Relaxed structures: Cu6InSn

In Cu6InSn, every In atom was replaced by Pd, Sb or Au. Each began in the structure of Cu6InSn, and the atoms and the lattice relaxed within its symmetry.

Cu6InSn (P4/mmm), relaxed in r2SCAN (VASP):
{"group": "P4/mmm", "cell": {"a": 3.816, "c": 7.65}, "sites": [["Cu", "1c", 0.5, 0.5, 0], ["Cu", "1d", 0.5, 0.5, 0.5], ["Cu", "4i", 0, 0.5, 0.2509], ["In", "1a", 0, 0, 0], ["Sn", "1b", 0, 0, 0.5]]}

Cu6AuSn (P4/mmm), relaxed in r2SCAN (VASP):
{"group": "P4/mmm", "cell": {"a": 3.808, "c": 7.473}, "sites": [["Au", "1a", 0, 0, 0], ["Cu", "1c", 0.5, 0.5, 0], ["Cu", "1d", 0.5, 0.5, 0.5], ["Cu", "4i", 0, 0.5, 0.2456], ["Sn", "1b", 0, 0, 0.5]]}

Cu6AuSn (P4/mmm), held on the lattice of Cu6InSn, relaxed in PBE (GPAW):
{"group": "P4/mmm", "cell": {"a": 3.87, "c": 7.767}, "sites": [["Au", "1a", 0, 0, 0], ["Cu", "1c", 0.5, 0.5, 0], ["Cu", "1d", 0.5, 0.5, 0.5], ["Cu", "4i", 0, 0.5, 0.2452], ["Sn", "1b", 0, 0, 0.5]]}
